Relaxed structures: La5Rh2Ge

In La5Rh2Ge, one Ge atom in 4 was replaced by Ga, As or Sn. All runs used one cell of 32 atoms, in which the atoms and the lattice relaxed.

Ga substituting for Ge in La5Rh2Ge (Fmmm), 1 in 4, relaxed in r2SCAN:
{"group": "C222", "cell": {"a": 11.358, "b": 13.645, "c": 11.336}, "sites": [["Ga", "2a", 0, 0, 0], ["Ge", "2b", 0, 0.5, 0], ["Ge", "2c", 0, 0.5, 0.5], ["Ge", "2d", 0, 0, 0.5], ["La", "4g", 0, 0.2482, 0], ["La", "4h", 0, 0.2504, 0.5], ["La", "8l", 0.0856, 0.39, 0.2494], ["La", "8l", 0.0877, 0.1105, 0.2509], ["La", "8l", 0.2485, 0.3895, 0.9131], ["La", "8l", 0.2499, 0.1095, 0.5859], ["Rh", "4k", 0.25, 0.25, 0.1128], ["Rh", "4k", 0.25, 0.25, 0.3888], ["Rh", "8l", 0.1123, 0.2507, 0.7488]]}

Ga substituting for Ge in La5Rh2Ge (Fmmm), 1 in 4, relaxed in PBEsol:
{"group": "C222", "cell": {"a": 11.152, "b": 13.422, "c": 11.132}, "sites": [["Ga", "2a", 0, 0, 0], ["Ge", "2b", 0, 0.5, 0], ["Ge", "2c", 0, 0.5, 0.5], ["Ge", "2d", 0, 0, 0.5], ["La", "4g", 0, 0.251, 0], ["La", "4h", 0, 0.2496, 0.5], ["La", "8l", 0.0852, 0.3918, 0.2498], ["La", "8l", 0.0857, 0.1091, 0.2506], ["La", "8l", 0.2492, 0.391, 0.9143], ["La", "8l", 0.2499, 0.1081, 0.5847], ["Rh", "4k", 0.25, 0.25, 0.1161], ["Rh", "4k", 0.25, 0.25, 0.385], ["Rh", "8l", 0.1155, 0.2506, 0.749]]}

As substituting for Ge in La5Rh2Ge (Fmmm), 1 in 4, relaxed in r2SCAN:
{"group": "C222", "cell": {"a": 11.381, "b": 13.53, "c": 11.362}, "sites": [["As", "2a", 0, 0, 0], ["Ge", "2b", 0, 0.5, 0], ["Ge", "2c", 0, 0.5, 0.5], ["Ge", "2d", 0, 0, 0.5], ["La", "4g", 0, 0.2568, 0], ["La", "4h", 0, 0.2516, 0.5], ["La", "8l", 0.0861, 0.1105, 0.2503], ["La", "8l", 0.0889, 0.3908, 0.2509], ["La", "8l", 0.2484, 0.1097, 0.9138], ["La", "8l", 0.2491, 0.1096, 0.588], ["Rh", "4k", 0.25, 0.25, 0.1118], ["Rh", "4k", 0.25, 0.25, 0.3885], ["Rh", "8l", 0.112, 0.2498, 0.7525]]}

As substituting for Ge in La5Rh2Ge (Fmmm), 1 in 4, relaxed in PBEsol:
{"group": "C222", "cell": {"a": 11.171, "b": 13.32, "c": 11.158}, "sites": [["As", "2a", 0, 0, 0], ["Ge", "2b", 0, 0.5, 0], ["Ge", "2c", 0, 0.5, 0.5], ["Ge", "2d", 0, 0, 0.5], ["La", "4g", 0, 0.2543, 0], ["La", "4h", 0, 0.2507, 0.5], ["La", "8l", 0.0861, 0.3916, 0.2506], ["La", "8l", 0.0862, 0.1083, 0.25], ["La", "8l", 0.2488, 0.1083, 0.9146], ["La", "8l", 0.2495, 0.1083, 0.586], ["Rh", "4k", 0.25, 0.25, 0.1149], ["Rh", "4k", 0.25, 0.25, 0.3849], ["Rh", "8l", 0.1152, 0.2494, 0.752]]}

Sn substituting for Ge in La5Rh2Ge (Fmmm), 1 in 4, relaxed in r2SCAN:
{"group": "C222", "cell": {"a": 11.391, "b": 13.723, "c": 11.383}, "sites": [["Ge", "2b", 0, 0.5, 0], ["Ge", "2c", 0, 0.5, 0.5], ["Ge", "2d", 0, 0, 0.5], ["La", "4g", 0, 0.2543, 0], ["La", "4h", 0, 0.2622, 0.5], ["La", "8l", 0.0824, 0.1156, 0.2554], ["La", "8l", 0.0921, 0.3928, 0.2491], ["La", "8l", 0.2467, 0.3878, 0.9102], ["La", "8l", 0.247, 0.1102, 0.5844], ["Rh", "4k", 0.25, 0.25, 0.1094], ["Rh", "4k", 0.25, 0.25, 0.3873], ["Rh", "8l", 0.1115, 0.2536, 0.7471], ["Sn", "2a", 0, 0, 0]]}

Sn substituting for Ge in La5Rh2Ge (Fmmm), 1 in 4, relaxed in PBEsol:
{"group": "C222", "cell": {"a": 11.193, "b": 13.482, "c": 11.18}, "sites": [["Ge", "2b", 0, 0.5, 0], ["Ge", "2c", 0, 0.5, 0.5], ["Ge", "2d", 0, 0, 0.5], ["La", "4g", 0, 0.2547, 0], ["La", "4h", 0, 0.2565, 0.5], ["La", "8l", 0.0838, 0.1129, 0.2547], ["La", "8l", 0.0889, 0.3935, 0.25], ["La", "8l", 0.2464, 0.3893, 0.9116], ["La", "8l", 0.2488, 0.1086, 0.5838], ["Rh", "4k", 0.25, 0.25, 0.1135], ["Rh", "4k", 0.25, 0.25, 0.3843], ["Rh", "8l", 0.1146, 0.2528, 0.7473], ["Sn", "2a", 0, 0, 0]]}
